Trigonal ZrCo3B2 from first principles

The starting structure is Crystallography Open Database 1510631.

Method
VASP relaxed the atoms and the lattice in PBE, with PBE PAW potentials (B, Co, Zr_sv), a 520 eV cutoff, Gaussian smearing of 0.1 eV and 5×5×5 k-points along the computed cell's own vectors. The spins are collinear and spin–orbit coupling is left out, so no moment has an orbital part. An atom's moment is the part within a sphere round it, so the atoms' moments needn't add up to the cell's.

Computing times, on virtual CPUs of a shared Intel Xeon server
Method | k-points | Work | Runs | Total CPU time
PBE (VASP) | 5×5×5 | 1 cell of 18 atoms, relaxed | 4 | 58 min
A total includes any relaxation, mostly from another method's geometry, and further runs for band edges, spin states, other properties or references, whose cells and meshes can differ.

The PBE formation energy is against the pure elements, each relaxed by the same method, and has no fitted corrections. In a test on known compounds, such values lay typically 0.05 eV per atom from measured enthalpies, and over 0.18 in one case of ten. It doesn't show whether the crystal is stable against other compounds.

Structure
The crystal is trigonal, R-3m (No. 166, hexagonal axes), with a = 8.402 Å, c = 9.033 Å. These and the sites are of the conventional cell, and the computed one has 18 atoms.

Element | Site | Position | Spin moment in PBE (μB)
B | 18f | 0, 0.3773, 0 | 0.00
Co | 18h | 0.1674, 0.3348, 0.1379 | 0.00
Co | 9d | 0, 1/2, 1/2 | 0.00
Zr | 6c | 0, 0, 0.3302 | 0.00
Zr | 3a | 0, 0, 0 | 0.00

Results
Property | Method and value
Net spin moment of the 18-atom cell | PBE gives 0.00 μB
Formation energy | PBE gives −0.583 eV/atom
Volume | PBE gives 10.23 Å³ per atom

In PBE the state given has no atom with a moment of 0.1 μB or more, and no gap or one of under 0.1 eV. Its spins started with sizes of 2.5 μB on Co. The crystal was first relaxed from a start with parallel spins, and two other patterns of signs were then tried at that geometry. Both ended with much the same moments as the first. An order that wasn't tried may lie lower. The relaxation kept the symmetry of the atoms and their starting spins. Any distortions of under 0.02 Å were then averaged out. The crystal started in the space group R-3 and ended in R-3m.

Experiment
The measured lattice constant a is 8.4269 Å (Aras et al., 2026), while PBE gives 8.402 Å. The measured lattice constant c is 9.128 Å (Aras et al., 2026), while PBE gives 9.033 Å.